Relaxed structures: Y6AsP4Bi

In Y6AsP4Bi, every Y atom was replaced by Sc, La or Er. Each began in the structure of Y6AsP4Bi, and the atoms and the lattice relaxed within its symmetry.

Sc6AsP4Bi (C2/m), relaxed in PBEsol (VASP):
{"group": "C2/m", "cell": {"a": 6.62, "b": 11.481, "c": 6.609, "beta": 110.03}, "sites": [["As", "2d", 0, 0.5, 0.5], ["Bi", "2a", 0, 0, 0], ["P", "4g", 0, 0.334, 0], ["P", "4h", 0, 0.1603, 0.5], ["Sc", "4i", 0.2353, 0.5, 0.2559], ["Sc", "8j", 0.2382, 0.3194, 0.7414]]}

La6AsP4Bi (C2/m), relaxed in PBEsol (VASP):
{"group": "C2/m", "cell": {"a": 7.473, "b": 12.941, "c": 7.46, "beta": 109.73}, "sites": [["As", "2d", 0, 0.5, 0.5], ["Bi", "2a", 0, 0, 0], ["La", "4i", 0.2403, 0.5, 0.2566], ["La", "8j", 0.2416, 0.3233, 0.7445], ["P", "4g", 0, 0.3339, 0], ["P", "4h", 0, 0.1636, 0.5]]}

Sc6AsP4Bi (C2/m), held on the lattice of Y6AsP4Bi, relaxed in r2SCAN (VASP):
{"group": "C2/m", "cell": {"a": 7.129, "b": 12.344, "c": 7.119, "beta": 109.77}, "sites": [["As", "2d", 0, 0.5, 0.5], ["Bi", "2a", 0, 0, 0], ["P", "4g", 0, 0.3336, 0], ["P", "4h", 0, 0.1658, 0.5], ["Sc", "4i", 0.2356, 0.5, 0.2578], ["Sc", "8j", 0.2383, 0.319, 0.7441]]}

Sc6AsP4Bi (C2/m), held on the lattice of Y6AsP4Bi, relaxed in PBEsol (VASP):
{"group": "C2/m", "cell": {"a": 7.031, "b": 12.192, "c": 7.019, "beta": 109.87}, "sites": [["As", "2d", 0, 0.5, 0.5], ["Bi", "2a", 0, 0, 0], ["P", "4g", 0, 0.3338, 0], ["P", "4h", 0, 0.164, 0.5], ["Sc", "4i", 0.2351, 0.5, 0.2582], ["Sc", "8j", 0.2378, 0.3177, 0.7434]]}
